Computed properties of In3Ga2P3As2 (R3m)

The starting structure is that of InP (F-43m), with 2/5 of the P replaced by As and 2/5 of the In replaced by Ga in one ordered arrangement.

We optimised the atoms and lattice with plane-wave PBEsol, keeping the symmetry. We then ran the hybrid HSEsol and r2SCAN+D3(BJ) on the result. For comparison we relaxed it with the machine-learned potential MACE-MPA-0.

Computing times, on virtual CPUs of a shared Intel Xeon (Granite Rapids) server
Method | k-points | One run
PBEsol | 7×7×7 | 1.7 min on 2 CPUs
r2SCAN+D3(BJ) | 7×7×7 | 1.8 min on 1 CPU
HSEsol | 4×4×4 | 6.2 min on 2 CPUs
MACE-MPA-0 | n/a | under 1 s on 1 CPU
One run is the wall time to compute the 10-atom cell from scratch, at fixed geometry with those k-points, plus any analysis of its bands, orbitals and charges, which differs between methods.

The formation energy's elemental references include orthorhombic P.

The crystal is trigonal (R3m). Its primitive cell in extended XYZ format, in Å:
10
Lattice="2.0462 3.5441 0 -2.0462 3.5441 0 0 -2.3627 16.7684" pbc="T T T"
P 0 0 7.553
P 0 4.725 4.126
P 0 2.363 0.685
Ga 0 4.725 16.761
Ga 0 2.363 13.53
As 0 4.725 14.305
As 0 2.363 11.09
In 0 0 10.085
In 0 4.725 6.664
In 0 2.363 3.236

Property | Method and value
Band gap (eV) | PBEsol gives 0.06, HSEsol gives 0.82, r2SCAN+D3(BJ) gives 0.53
Formation energy (eV/atom) | PBEsol gives −0.230, MACE-MPA-0 gives −0.261
Volume per atom (Å³) | PBEsol gives 24.32, MACE-MPA-0 gives 25.55
Bulk modulus (GPa) | MACE-MPA-0 gives 62
Harmonic-mean electron mass (m_e) | r2SCAN+D3(BJ) gives 0.067
Harmonic-mean hole mass (m_e) | r2SCAN+D3(BJ) gives 0.16

The PBEsol gap is so narrow that the bands may be crossed or inverted.

At 0 K, MACE-MPA-0 finds no imaginary vibration in a supercell of 40 atoms.